Relaxed structures from a DFT study of Gd on Si's site in Si2CN4 (Aea2)

They can include metastable forms and reference structures, such as a clean host or a free molecule. Learned potentials proposed many of the starting structures, and made any amorphous part.

A periodic cell (12 C, 1 Gd, 48 N and 23 Si atoms, net moment 1 μB), relaxed in HSE06:
84
Lattice="10.9346 0 0 5.4673 -6.963 -7.2743 5.4673 6.963 -7.2743" pbc="T T T"
C 16.36 0.048 -14.362
C 10.932 -0.478 -13.516
N 10.91 0.477 -12.791
N 13.719 -1.157 -12.005
N 19.23 -1.206 -11.914
C 13.659 0.035 -11.852
C 19.08 -0.011 -11.937
N 18.931 1.178 -11.936
N 13.551 1.218 -11.675
Si 7.654 -4.102 -9.771
Si 15.861 -2.713 -9.77
Si 16.985 2.839 -9.76
Si 13.172 -4.126 -9.724
Si 10.423 -2.785 -9.739
Si 11.466 2.855 -9.741
Si 8.747 4.199 -9.721
Si 14.22 4.155 -9.721
N 10.72 -1.139 -9.491
N 15.938 -1.042 -9.514
C 10.906 0.046 -9.494
C 16.356 0.076 -9.516
N 16.76 1.204 -9.465
N 11.079 1.233 -9.44
N 17.13 -3.589 -9.173
N 11.658 -3.738 -8.997
N 8.941 -3.248 -8.997
N 14.404 -3.215 -8.961
N 12.981 3.213 -8.982
N 7.521 3.261 -8.962
N 15.722 3.719 -8.985
N 10.262 3.845 -8.98
Gd 5.807 -4.791 -7.382
Si 11.465 -4.098 -7.319
Si 8.718 -2.891 -7.305
Si 14.18 -2.767 -7.296
Si 7.725 2.773 -7.325
Si 13.125 2.834 -7.312
Si 15.889 3.972 -7.322
Si 10.41 4.187 -7.303
N 13.631 -1.166 -7.176
N 11.036 -5.726 -7.104
N 8.256 -1.251 -7.117
C 8.189 -0.056 -7.145
C 13.587 0.027 -7.129
N 8.123 1.149 -7.13
N 5.482 5.636 -7.133
N 13.53 1.225 -7.036
N 10.739 5.822 -7.024
N 12.981 -3.789 -6.568
N 10.289 -3.088 -6.578
N 11.632 3.227 -6.557
N 8.894 3.784 -6.573
N 14.377 3.791 -6.575
N 7.655 -3.935 -6.516
N 15.618 -3.092 -6.497
N 6.194 3.093 -6.544
Si 7.719 -4.118 -4.852
Si 13.153 -4.124 -4.891
Si 4.926 -2.787 -4.878
Si 10.427 -2.756 -4.897
Si 11.464 2.87 -4.876
Si 14.219 4.144 -4.893
Si 8.732 4.19 -4.912
Si 6.031 2.81 -4.84
N 10.808 -1.128 -4.616
C 5.458 0.026 -4.558
C 10.903 0.068 -4.645
N 10.986 1.265 -4.609
N 5.277 -1.153 -4.544
N 5.628 1.216 -4.503
N 13.055 3.091 -4.205
N 4.823 3.845 -4.162
N 10.26 3.911 -4.187
N 6.18 -3.734 -4.132
N 11.642 -3.737 -4.146
N 3.425 -3.182 -4.092
N 8.925 -3.116 -4.117
N 7.554 3.188 -4.13
N 2.939 -1.092 -2.243
C 8.253 0.013 -2.18
N 8.092 1.202 -2.157
N 8.447 -1.169 -2.124
C 2.594 0.045 -2.138
N 2.198 1.188 -1.97

A periodic cell (12 C, 1 Gd, 48 N and 23 Si atoms, charge +1, net moment 2 μB), relaxed in HSE06:
84
Lattice="10.9346 0 0 5.4673 -6.963 -7.2743 5.4673 6.963 -7.2743" pbc="T T T"
C 16.389 0.004 -14.335
C 10.817 -0.327 -13.413
N 10.845 0.663 -12.751
N 13.723 -1.181 -11.973
C 13.715 0.015 -11.956
N 19.267 -1.194 -11.851
C 19.06 -0.009 -11.88
N 13.716 1.222 -11.914
N 18.832 1.169 -11.871
Si 15.877 -2.681 -9.754
Si 7.633 -4.086 -9.744
Si 13.197 -4.114 -9.716
Si 10.44 -2.814 -9.732
Si 11.499 2.825 -9.697
Si 16.941 2.922 -9.724
Si 8.768 4.18 -9.724
Si 14.212 4.204 -9.705
N 16.119 -1.035 -9.504
C 10.954 0.009 -9.473
C 16.363 0.135 -9.494
N 10.763 -1.178 -9.445
N 11.146 1.193 -9.431
N 16.589 1.311 -9.425
N 17.087 -3.633 -9.099
N 11.662 -3.794 -8.987
N 8.931 -3.237 -8.991
N 14.362 -3.078 -8.983
N 13.012 3.215 -8.96
N 7.522 3.279 -8.969
N 10.273 3.817 -8.976
N 15.737 3.897 -8.972
Gd 5.787 -5.246 -7.59
Si 11.484 -4.154 -7.312
Si 8.746 -2.842 -7.33
Si 14.173 -2.757 -7.307
Si 7.68 2.796 -7.322
Si 13.166 2.858 -7.286
Si 10.412 4.148 -7.29
Si 15.912 4.185 -7.286
N 8.025 1.13 -7.162
N 11.124 -5.777 -7.065
C 8.131 -0.062 -7.12
N 5.388 5.827 -7.092
N 8.23 -1.265 -7.033
N 13.918 -1.142 -6.963
C 13.72 0.044 -7.032
N 13.53 1.222 -7.039
N 10.705 5.79 -7.015
N 10.258 -3.183 -6.561
N 6.174 3.152 -6.551
N 8.902 3.739 -6.556
N 7.603 -3.931 -6.542
N 12.998 -3.769 -6.546
N 15.625 -3.36 -6.509
N 11.648 3.21 -6.543
N 14.392 3.817 -6.545
Si 13.134 -4.14 -4.856
Si 4.971 -2.856 -4.86
Si 10.415 -2.757 -4.89
Si 6.024 2.796 -4.872
Si 11.468 2.869 -4.862
Si 8.731 4.154 -4.897
Si 14.225 4.154 -4.869
Si 7.733 -4.141 -4.808
N 5.353 -1.216 -4.82
N 10.761 -1.116 -4.721
C 5.51 -0.028 -4.721
C 10.892 0.075 -4.675
N 5.669 1.154 -4.591
N 11.012 1.264 -4.568
N 13.041 3.112 -4.166
N 10.263 3.902 -4.161
N 6.218 -3.751 -4.091
N 11.644 -3.683 -4.121
N 3.458 -3.205 -4.108
N 8.915 -3.109 -4.106
N 7.547 3.153 -4.125
N 4.82 3.794 -4.136
N 2.964 -1.083 -2.299
N 8.31 -1.126 -2.198
C 8.284 0.069 -2.163
C 2.611 0.04 -2.139
N 8.313 1.281 -2.045
N 2.197 1.182 -1.913

A periodic cell (12 C, 1 Gd, 48 N and 23 Si atoms, charge +3), relaxed in DD-RSH-CAM:
84
Lattice="10.9346 0 0 5.4673 -6.963 -7.2743 5.4673 6.963 -7.2743" pbc="T T T"
C 16.363 -0.051 -14.433
C 10.672 -0.054 -13.897
N 13.626 1.201 -12.261
C 13.694 0.014 -12.08
N 13.763 -1.155 -11.903
C 19.137 0.019 -11.896
N 18.853 1.179 -11.92
N 19.407 -1.145 -11.842
N 11.748 3.081 -11.166
Si 13.221 -4.215 -9.793
Si 7.661 -4.143 -9.697
Si 10.433 -2.79 -9.678
Si 15.916 -2.684 -9.675
Si 16.998 2.892 -9.697
Si 8.834 4.146 -9.742
Si 14.237 4.059 -9.606
C 16.376 0.103 -9.458
N 16.64 1.261 -9.497
Si 11.529 2.75 -9.523
N 10.662 -1.173 -9.427
N 16.089 -1.054 -9.375
C 10.93 -0.015 -9.358
N 11.2 1.133 -9.231
N 17.097 -3.724 -9.084
N 14.409 -3.283 -8.956
N 7.568 3.287 -8.958
N 8.967 -3.325 -8.896
N 10.29 3.761 -8.902
N 15.764 3.821 -8.911
N 11.844 -3.55 -8.8
N 13.039 3.146 -8.812
Si 13.293 -2.727 -7.788
N 13.328 -1.145 -7.431
N 10.965 -5.828 -7.331
Si 8.738 -2.712 -7.312
Si 7.705 2.879 -7.288
Si 11.349 -4.241 -7.203
N 8.473 -1.099 -7.193
C 13.416 0.026 -7.179
C 8.256 0.077 -7.159
Si 10.438 4.11 -7.223
Si 15.915 4.168 -7.235
N 8.059 1.239 -7.088
Si 13.187 2.819 -7.141
N 5.381 5.795 -7.096
N 10.827 5.745 -6.998
N 13.514 1.165 -6.882
N 12.873 -3.784 -6.522
N 10.134 -3.263 -6.459
N 6.196 3.192 -6.516
N 8.919 3.801 -6.504
N 14.423 3.784 -6.46
N 5.089 -5.844 -6.448
N 11.644 3.149 -6.446
N 6.16 -2.861 -6.322
N 7.294 -3.318 -6.236
Si 13.201 -4.123 -4.866
Si 6.022 2.797 -4.868
Si 8.746 4.185 -4.851
Si 10.42 -2.794 -4.814
Si 11.469 2.863 -4.76
Si 14.251 4.172 -4.802
Si 7.738 -4.196 -4.688
Si 5.207 -2.857 -4.694
N 10.661 -1.099 -4.706
C 5.576 -0.025 -4.572
C 10.853 0.063 -4.557
N 5.722 1.153 -4.575
N 5.433 -1.212 -4.502
N 11.008 1.238 -4.283
N 3.593 -3.231 -4.17
N 11.72 -3.64 -4.082
N 7.531 3.17 -4.119
N 13.045 3.163 -4.102
N 10.25 3.889 -4.083
N 8.965 -3.24 -3.994
N 4.83 3.739 -4.043
N 3.052 -1.122 -2.325
N 8.303 -1.237 -2.201
C 8.162 -0.077 -2.242
C 2.653 -0.019 -2.217
N 8.202 1.146 -2.189
N 2.161 1.095 -2.059
Gd 10.638 1.296 -1.472

A periodic cell (12 C, 1 Gd, 48 N and 23 Si atoms, charge +2, net moment 1 μB), relaxed in DD-RSH-CAM:
84
Lattice="10.9346 0 0 5.4673 -6.963 -7.2743 5.4673 6.963 -7.2743" pbc="T T T"
C 16.364 -0.045 -14.438
C 10.675 -0.121 -13.85
N 13.638 1.203 -12.174
C 13.69 0.019 -12.037
N 13.742 -1.163 -11.885
N 19.393 -1.146 -11.859
C 19.131 0.022 -11.908
N 18.849 1.182 -11.929
N 11.77 3.113 -11.174
Si 13.223 -4.223 -9.795
Si 8.85 4.15 -9.764
Si 7.665 -4.141 -9.698
Si 10.42 -2.783 -9.668
Si 15.916 -2.667 -9.692
Si 17.011 2.9 -9.709
Si 11.543 2.767 -9.55
Si 14.249 4.043 -9.622
C 16.37 0.115 -9.476
N 16.667 1.264 -9.51
N 10.673 -1.162 -9.439
N 16.049 -1.033 -9.4
C 10.936 -0.003 -9.371
N 11.204 1.147 -9.249
N 17.104 -3.69 -9.12
N 14.42 -3.293 -8.96
N 7.581 3.287 -8.967
N 8.966 -3.333 -8.891
N 10.299 3.767 -8.909
N 15.771 3.802 -8.907
N 11.848 -3.542 -8.796
N 13.043 3.156 -8.808
Gd 16.102 -5.561 -8.614
Si 13.3 -2.728 -7.796
N 13.32 -1.141 -7.451
N 10.983 -5.824 -7.338
Si 8.642 -2.768 -7.271
N 8.465 -1.115 -7.264
Si 7.717 2.853 -7.296
Si 11.337 -4.225 -7.198
C 13.409 0.029 -7.192
C 8.263 0.055 -7.192
Si 10.432 4.113 -7.231
Si 15.926 4.133 -7.232
N 8.093 1.228 -7.096
Si 13.18 2.824 -7.143
N 5.419 5.749 -7.079
N 10.816 5.751 -7.001
N 13.506 1.167 -6.892
N 12.875 -3.778 -6.529
N 10.119 -3.262 -6.459
N 6.204 3.155 -6.513
N 8.916 3.799 -6.511
N 14.427 3.773 -6.461
N 6.031 -2.905 -6.356
N 11.64 3.161 -6.444
N 5.058 -5.925 -6.349
N 7.31 -3.392 -6.288
Si 13.215 -4.109 -4.872
Si 6.029 2.789 -4.852
Si 8.745 4.2 -4.86
Si 7.73 -4.149 -4.772
Si 5.245 -2.839 -4.758
Si 10.418 -2.793 -4.819
Si 11.472 2.866 -4.755
Si 14.259 4.17 -4.804
N 10.665 -1.095 -4.715
C 10.851 0.068 -4.564
C 5.557 -0.014 -4.495
N 5.715 1.171 -4.506
N 5.391 -1.188 -4.397
N 11.004 1.244 -4.305
N 3.608 -3.225 -4.188
N 11.735 -3.626 -4.088
N 7.549 3.166 -4.121
N 13.058 3.155 -4.109
N 10.253 3.904 -4.097
N 8.981 -3.25 -3.995
N 4.837 3.756 -4.044
N 3.028 -1.12 -2.321
N 8.334 -1.237 -2.202
C 8.201 -0.078 -2.233
C 2.623 -0.02 -2.208
N 8.237 1.148 -2.162
N 2.129 1.095 -2.045

A periodic cell (12 C, 1 Gd, 48 N and 23 Si atoms, net moment 1 μB), relaxed in DD-RSH-CAM:
84
Lattice="10.9346 0 0 5.4673 -6.963 -7.2743 5.4673 6.963 -7.2743" pbc="T T T"
C 16.376 0.03 -14.373
C 10.756 -0.396 -13.541
N 10.749 0.579 -12.872
N 13.751 -1.148 -11.97
N 19.263 -1.195 -11.925
C 13.665 0.039 -11.873
C 19.07 -0.015 -11.935
N 18.847 1.156 -11.913
N 13.577 1.223 -11.75
Si 7.638 -4.08 -9.761
Si 15.862 -2.75 -9.758
Si 13.151 -4.121 -9.723
Si 10.408 -2.795 -9.726
Si 11.477 2.836 -9.702
Si 16.949 2.847 -9.726
Si 8.738 4.166 -9.706
Si 14.222 4.173 -9.693
N 10.715 -1.146 -9.514
N 16.066 -1.09 -9.504
C 10.924 0.028 -9.516
C 16.38 0.056 -9.524
N 11.132 1.202 -9.457
N 16.688 1.206 -9.496
N 17.083 -3.682 -9.141
N 11.648 -3.735 -8.968
N 8.919 -3.23 -8.97
N 14.361 -3.161 -8.974
N 15.71 3.744 -8.955
N 10.243 3.804 -8.958
N 12.976 3.236 -8.95
N 7.502 3.259 -8.948
Gd 6.046 -5.086 -7.398
Si 11.471 -4.123 -7.301
Si 8.74 -2.856 -7.28
Si 14.136 -2.766 -7.326
Si 7.687 2.79 -7.3
Si 13.126 2.85 -7.288
Si 15.897 4.08 -7.29
Si 10.394 4.174 -7.286
N 11.103 -5.757 -7.098
N 8.355 -1.208 -7.096
N 13.832 -1.145 -7.09
C 8.224 -0.026 -7.137
C 13.634 0.032 -7.106
N 8.095 1.163 -7.138
N 13.438 1.201 -7.072
N 5.367 5.696 -7.13
N 10.702 5.821 -7.066
N 8.883 3.78 -6.552
N 7.64 -3.847 -6.475
N 12.99 -3.77 -6.535
N 15.582 -3.27 -6.469
N 10.294 -3.137 -6.545
N 6.169 3.096 -6.536
N 11.629 3.242 -6.536
N 14.382 3.744 -6.541
Si 13.134 -4.151 -4.856
Si 10.428 -2.762 -4.872
Si 6.012 2.802 -4.857
Si 11.45 2.869 -4.864
Si 14.214 4.143 -4.886
Si 8.708 4.191 -4.894
Si 7.738 -4.107 -4.823
Si 4.952 -2.821 -4.814
N 5.286 -1.18 -4.757
N 10.787 -1.124 -4.657
C 5.479 -0.005 -4.677
C 10.916 0.06 -4.668
N 5.665 1.165 -4.562
N 11.045 1.244 -4.627
N 13.02 3.137 -4.176
N 10.225 3.866 -4.164
N 6.206 -3.72 -4.081
N 11.652 -3.708 -4.109
N 3.443 -3.219 -4.084
N 8.94 -3.127 -4.081
N 7.517 3.2 -4.119
N 4.79 3.781 -4.126
N 2.953 -1.101 -2.287
N 8.41 -1.145 -2.189
C 2.631 0.032 -2.164
C 8.235 0.03 -2.208
N 8.079 1.216 -2.171
N 2.264 1.18 -1.974

A periodic cell (12 C, 1 Gd, 48 N and 23 Si atoms, charge -1), relaxed in DD-RSH-CAM:
84
Lattice="10.9346 0 0 5.4673 -6.963 -7.2743 5.4673 6.963 -7.2743" pbc="T T T"
C 16.364 0.04 -14.383
C 10.898 -0.445 -13.672
N 10.912 0.51 -12.979
N 19.288 -1.186 -11.954
N 13.779 -1.13 -11.961
C 19.108 -0.004 -11.963
C 13.677 0.058 -11.856
N 18.899 1.168 -11.938
N 13.588 1.239 -11.71
Si 7.663 -4.109 -9.765
Si 15.864 -2.767 -9.757
Si 13.162 -4.122 -9.708
Si 10.414 -2.789 -9.726
Si 16.955 2.817 -9.733
Si 11.458 2.852 -9.729
Si 8.717 4.169 -9.687
Si 14.221 4.158 -9.699
N 10.722 -1.139 -9.523
N 16.037 -1.102 -9.519
C 10.921 0.037 -9.532
C 16.388 0.031 -9.534
N 11.117 1.213 -9.482
N 16.738 1.169 -9.506
N 17.11 -3.685 -9.195
N 11.656 -3.727 -8.967
N 8.929 -3.228 -8.975
N 12.954 3.25 -8.963
N 15.689 3.667 -8.962
N 10.23 3.795 -8.952
N 14.397 -3.216 -8.933
N 7.492 3.233 -8.934
Gd 5.784 -4.764 -7.277
Si 11.47 -4.107 -7.296
Si 8.742 -2.865 -7.284
Si 14.163 -2.749 -7.275
Si 7.688 2.779 -7.288
Si 13.112 2.855 -7.301
Si 15.903 4.024 -7.303
Si 10.384 4.18 -7.288
N 13.626 -1.149 -7.197
C 13.532 0.034 -7.16
N 5.436 5.614 -7.221
N 11.084 -5.747 -7.112
N 8.365 -1.21 -7.107
C 8.241 -0.029 -7.131
N 8.128 1.162 -7.117
N 13.418 1.217 -7.087
N 10.705 5.827 -7.07
N 14.379 3.74 -6.554
N 7.655 -3.849 -6.477
N 12.969 -3.765 -6.535
N 10.291 -3.125 -6.543
N 6.169 3.05 -6.523
N 11.623 3.257 -6.535
N 8.874 3.789 -6.547
N 15.583 -3.031 -6.45
Si 13.145 -4.136 -4.867
Si 10.427 -2.765 -4.869
Si 11.465 2.874 -4.863
Si 14.225 4.146 -4.9
Si 8.714 4.206 -4.889
Si 7.722 -4.102 -4.83
Si 4.904 -2.767 -4.832
Si 6.019 2.806 -4.835
C 10.931 0.057 -4.665
N 10.79 -1.126 -4.64
N 11.068 1.241 -4.641
N 5.234 -1.138 -4.482
C 5.456 0.027 -4.507
N 5.676 1.2 -4.465
N 13.037 3.146 -4.185
N 10.229 3.861 -4.167
N 6.179 -3.711 -4.111
N 11.642 -3.734 -4.115
N 3.415 -3.206 -4.055
N 8.929 -3.118 -4.09
N 7.527 3.221 -4.104
N 4.798 3.803 -4.13
N 8.448 -1.154 -2.171
N 2.932 -1.13 -2.224
C 2.652 0.023 -2.164
C 8.246 0.018 -2.205
N 8.063 1.199 -2.185
N 2.341 1.182 -2.042

A periodic cell (12 C, 1 Gd, 48 N and 23 Si atoms, net moment 1 μB), relaxed in DD-RSH-CAM:
84
Lattice="10.9346 0 0 5.4673 -6.963 -7.2743 5.4673 6.963 -7.2743" pbc="T T T"
C 16.369 0.045 -14.383
C 10.911 -0.521 -13.581
N 10.913 0.434 -12.871
N 19.285 -1.184 -11.975
N 13.763 -1.137 -12
C 19.107 -0.001 -11.976
N 18.94 1.178 -11.967
C 13.661 0.049 -11.88
N 13.525 1.227 -11.745
Si 7.664 -4.092 -9.764
Si 15.862 -2.74 -9.765
Si 13.169 -4.122 -9.71
Si 10.424 -2.781 -9.732
Si 16.973 2.813 -9.748
Si 11.451 2.861 -9.734
Si 8.721 4.19 -9.696
Si 14.218 4.157 -9.702
N 10.722 -1.13 -9.527
N 15.983 -1.071 -9.544
C 10.919 0.046 -9.526
C 16.379 0.047 -9.543
N 11.112 1.222 -9.48
N 16.77 1.171 -9.5
N 17.127 -3.621 -9.178
N 11.662 -3.723 -8.977
N 8.943 -3.229 -8.983
N 12.951 3.253 -8.967
N 15.696 3.657 -8.964
N 10.232 3.816 -8.959
N 14.411 -3.23 -8.934
N 7.493 3.26 -8.939
Gd 5.803 -4.727 -7.332
Si 11.469 -4.102 -7.305
Si 8.741 -2.862 -7.294
Si 14.164 -2.751 -7.281
Si 7.713 2.778 -7.305
Si 13.095 2.84 -7.308
Si 15.872 3.898 -7.308
Si 10.391 4.19 -7.292
N 13.64 -1.148 -7.206
C 13.55 0.033 -7.164
N 5.442 5.576 -7.162
N 11.085 -5.742 -7.119
N 8.353 -1.21 -7.124
C 8.233 -0.029 -7.147
N 8.119 1.163 -7.13
N 13.45 1.22 -7.084
N 10.714 5.831 -7.06
N 10.287 -3.122 -6.551
N 14.37 3.745 -6.56
N 8.88 3.792 -6.554
N 7.648 -3.845 -6.488
N 12.969 -3.764 -6.544
N 15.579 -3.058 -6.452
N 6.19 3.076 -6.52
N 11.62 3.252 -6.54
Si 13.148 -4.121 -4.876
Si 10.426 -2.765 -4.878
Si 11.46 2.868 -4.869
Si 14.218 4.143 -4.893
Si 8.723 4.197 -4.895
Si 7.715 -4.089 -4.84
Si 4.902 -2.762 -4.842
Si 6.029 2.806 -4.822
C 10.926 0.055 -4.663
N 10.79 -1.129 -4.633
N 11.058 1.24 -4.638
N 5.245 -1.135 -4.509
C 5.456 0.031 -4.532
N 5.664 1.207 -4.492
N 13.037 3.137 -4.187
N 10.236 3.869 -4.169
N 6.168 -3.717 -4.123
N 11.642 -3.737 -4.124
N 3.414 -3.188 -4.062
N 8.93 -3.127 -4.089
N 7.535 3.221 -4.106
N 4.807 3.82 -4.145
N 2.929 -1.1 -2.223
C 8.27 0.017 -2.193
N 8.07 1.193 -2.188
N 8.506 -1.151 -2.129
C 2.62 0.043 -2.149
N 2.264 1.193 -2.006

A periodic cell (12 C, 1 Gd, 48 N and 23 Si atoms, charge +1, net moment 2 μB), relaxed in DD-RSH-CAM:
84
Lattice="10.9346 0 0 5.4673 -6.963 -7.2743 5.4673 6.963 -7.2743" pbc="T T T"
C 16.384 0.045 -14.373
C 10.767 -0.43 -13.495
N 10.778 0.537 -12.809
N 19.244 -1.2 -11.934
N 13.81 -1.14 -11.91
C 19.067 -0.017 -11.937
C 13.698 0.051 -11.874
N 18.86 1.157 -11.905
N 13.584 1.236 -11.813
Si 7.72 -4.126 -9.777
Si 15.821 -2.68 -9.783
Si 13.155 -4.121 -9.728
Si 10.423 -2.774 -9.731
Si 11.481 2.846 -9.703
Si 16.958 2.876 -9.726
Si 8.746 4.158 -9.713
Si 14.223 4.185 -9.694
N 10.716 -1.133 -9.513
C 10.919 0.044 -9.516
C 16.448 0.062 -9.482
N 11.118 1.218 -9.459
N 16.678 1.22 -9.509
N 16.216 -1.112 -9.399
N 17.114 -3.632 -9.125
N 11.658 -3.72 -8.97
N 8.923 -3.232 -8.964
N 14.377 -3.151 -8.98
N 12.98 3.243 -8.954
N 10.25 3.828 -8.963
N 15.715 3.757 -8.955
N 7.512 3.263 -8.945
Gd 6.06 -5.146 -7.292
Si 11.488 -4.115 -7.302
Si 8.759 -2.838 -7.269
Si 14.153 -2.758 -7.32
Si 7.697 2.797 -7.292
Si 13.13 2.85 -7.295
Si 15.898 4.071 -7.286
Si 10.402 4.194 -7.289
N 11.117 -5.744 -7.101
N 8.379 -1.197 -7.11
N 13.871 -1.138 -7.091
C 8.243 -0.014 -7.14
C 13.645 0.035 -7.109
N 8.107 1.172 -7.137
N 13.422 1.198 -7.081
N 5.366 5.69 -7.108
N 10.7 5.837 -7.061
N 7.632 -3.816 -6.485
N 13.008 -3.761 -6.539
N 15.604 -3.284 -6.475
N 10.304 -3.138 -6.541
N 6.177 3.096 -6.539
N 11.633 3.253 -6.541
N 14.386 3.737 -6.537
N 8.893 3.793 -6.55
Si 13.147 -4.152 -4.861
Si 10.443 -2.756 -4.87
Si 6.019 2.806 -4.859
Si 11.464 2.858 -4.883
Si 14.219 4.147 -4.888
Si 8.713 4.197 -4.894
Si 7.747 -4.082 -4.823
Si 4.963 -2.81 -4.816
N 5.292 -1.171 -4.765
N 10.796 -1.116 -4.662
C 5.481 0.005 -4.679
C 10.923 0.065 -4.658
N 5.661 1.175 -4.556
N 11.051 1.252 -4.592
N 13.026 3.128 -4.166
N 10.244 3.857 -4.153
N 6.211 -3.72 -4.087
N 11.665 -3.705 -4.11
N 3.453 -3.211 -4.091
N 8.952 -3.114 -4.084
N 7.528 3.204 -4.12
N 4.795 3.787 -4.125
N 2.916 -1.094 -2.287
N 8.422 -1.134 -2.182
C 2.58 0.024 -2.166
C 8.25 0.042 -2.199
N 8.104 1.23 -2.156
N 2.181 1.176 -1.963

A periodic cell (12 C, 48 N and 24 Si atoms), relaxed in HSE06:
84
Lattice="10.9346 0 0 5.4673 -6.963 -7.2743 5.4673 6.963 -7.2743" pbc="T T T"
C 10.936 0.012 -14.312
C 16.394 0 -14.322
N 13.779 -1.184 -11.9
N 19.328 -1.176 -11.857
C 13.662 0.01 -11.904
C 19.124 0.006 -11.89
N 13.542 1.202 -11.86
N 18.918 1.186 -11.873
Si 7.659 -4.139 -9.693
Si 13.152 -4.126 -9.69
Si 10.407 -2.818 -9.697
Si 15.868 -2.783 -9.693
Si 11.463 2.82 -9.698
Si 16.918 2.85 -9.702
Si 8.727 4.154 -9.701
Si 14.186 4.167 -9.703
C 10.941 0 -9.466
C 16.392 0.037 -9.469
N 10.769 -1.186 -9.444
N 16.244 -1.155 -9.444
N 11.115 1.186 -9.439
N 16.538 1.227 -9.444
N 8.89 -3.18 -8.951
N 11.629 -3.784 -8.95
N 17.08 -3.76 -8.946
N 14.35 -3.129 -8.945
N 7.498 3.205 -8.948
N 12.973 3.196 -8.949
N 10.236 3.779 -8.947
N 15.7 3.813 -8.946
Si 5.993 -4.134 -7.271
Si 11.467 -4.147 -7.276
Si 8.731 -2.818 -7.274
Si 14.193 -2.795 -7.264
Si 7.66 2.818 -7.28
Si 13.132 2.835 -7.274
Si 10.394 4.145 -7.272
Si 15.865 4.161 -7.267
C 8.197 -0.004 -7.057
N 8.017 1.18 -7.068
N 5.625 -5.763 -7.006
N 11.125 -5.782 -7.029
N 8.377 -1.188 -6.998
N 13.842 -1.167 -6.978
C 13.666 0.018 -7.027
N 13.49 1.204 -7.023
N 5.314 5.786 -7.019
N 10.727 5.781 -7.016
N 7.511 -3.783 -6.522
N 12.977 -3.77 -6.522
N 10.244 -3.188 -6.528
N 15.704 -3.175 -6.523
N 6.15 3.184 -6.522
N 11.62 3.192 -6.517
N 8.885 3.766 -6.522
N 14.35 3.8 -6.519
Si 10.397 -2.797 -4.86
Si 8.723 4.156 -4.853
Si 7.68 -4.138 -4.847
Si 13.129 -4.136 -4.848
Si 4.941 -2.82 -4.848
Si 6 2.816 -4.843
Si 11.454 2.837 -4.841
Si 14.199 4.15 -4.84
N 5.304 -1.189 -4.595
N 10.768 -1.163 -4.641
C 5.476 -0.004 -4.612
C 10.919 0.026 -4.629
N 5.649 1.182 -4.578
N 11.068 1.215 -4.567
N 6.164 -3.782 -4.098
N 11.62 -3.748 -4.1
N 3.426 -3.187 -4.096
N 8.89 -3.159 -4.101
N 7.517 3.181 -4.094
N 12.969 3.194 -4.094
N 4.777 3.777 -4.095
N 10.239 3.814 -4.095
N 2.926 -1.171 -2.21
N 8.304 -1.172 -2.197
C 2.727 0.01 -2.2
C 8.204 0.023 -2.19
N 2.542 1.194 -2.15
N 8.105 1.219 -2.133

A periodic cell (12 C, 48 N and 24 Si atoms), relaxed in DD-RSH-CAM:
84
Lattice="10.9346 0 0 5.4673 -6.963 -7.2743 5.4673 6.963 -7.2743" pbc="T T T"
C 10.909 0.013 -14.347
C 16.379 0 -14.345
N 13.839 -1.168 -11.897
N 19.31 -1.168 -11.888
C 13.642 0.007 -11.923
C 19.112 0.006 -11.914
N 13.445 1.183 -11.908
N 18.914 1.182 -11.899
Si 7.643 -4.138 -9.692
Si 13.112 -4.143 -9.694
Si 10.377 -2.813 -9.691
Si 15.845 -2.813 -9.693
Si 11.443 2.82 -9.689
Si 16.909 2.822 -9.691
Si 14.176 4.148 -9.689
Si 8.709 4.152 -9.689
N 10.712 -1.171 -9.48
N 16.171 -1.169 -9.477
C 10.913 0.003 -9.495
C 16.373 0.006 -9.496
N 11.114 1.178 -9.468
N 16.574 1.18 -9.474
N 11.61 -3.752 -8.935
N 17.077 -3.749 -8.932
N 8.875 -3.199 -8.932
N 14.344 -3.206 -8.935
N 7.475 3.213 -8.932
N 12.947 3.205 -8.93
N 10.213 3.763 -8.932
N 15.679 3.765 -8.933
Si 5.968 -4.133 -7.266
Si 11.436 -4.143 -7.268
Si 8.706 -2.812 -7.266
Si 14.164 -2.813 -7.272
Si 7.647 2.824 -7.267
Si 13.122 2.823 -7.261
Si 10.384 4.146 -7.264
Si 15.849 4.157 -7.267
N 11.092 -5.785 -7.058
N 8.372 -1.17 -7.053
N 13.795 -1.175 -7.081
C 8.176 0.006 -7.073
C 13.642 0.008 -7.074
N 7.98 1.181 -7.053
N 16.194 5.798 -7.058
N 5.622 -5.772 -7.046
N 13.491 1.191 -7.023
N 10.732 5.784 -7.041
N 12.939 -3.761 -6.509
N 7.471 -3.748 -6.508
N 10.207 -3.202 -6.505
N 15.668 -3.186 -6.511
N 6.145 3.215 -6.508
N 11.614 3.201 -6.507
N 8.879 3.765 -6.507
N 14.344 3.78 -6.508
Si 7.643 -4.137 -4.842
Si 13.112 -4.14 -4.842
Si 4.909 -2.81 -4.839
Si 10.378 -2.814 -4.839
Si 5.976 2.824 -4.843
Si 11.443 2.819 -4.839
Si 8.709 4.154 -4.842
Si 14.176 4.154 -4.839
N 5.239 -1.168 -4.624
N 10.713 -1.171 -4.631
C 5.441 0.006 -4.646
C 10.91 0.004 -4.643
N 5.644 1.181 -4.627
N 11.105 1.18 -4.613
N 6.14 -3.753 -4.081
N 11.611 -3.752 -4.082
N 3.407 -3.2 -4.08
N 8.875 -3.202 -4.08
N 7.478 3.211 -4.084
N 12.946 3.209 -4.085
N 4.744 3.762 -4.082
N 10.211 3.765 -4.085
N 2.914 -1.167 -2.195
N 8.372 -1.173 -2.197
C 2.708 0.008 -2.219
C 8.174 0.002 -2.223
N 2.503 1.182 -2.201
N 7.974 1.176 -2.209
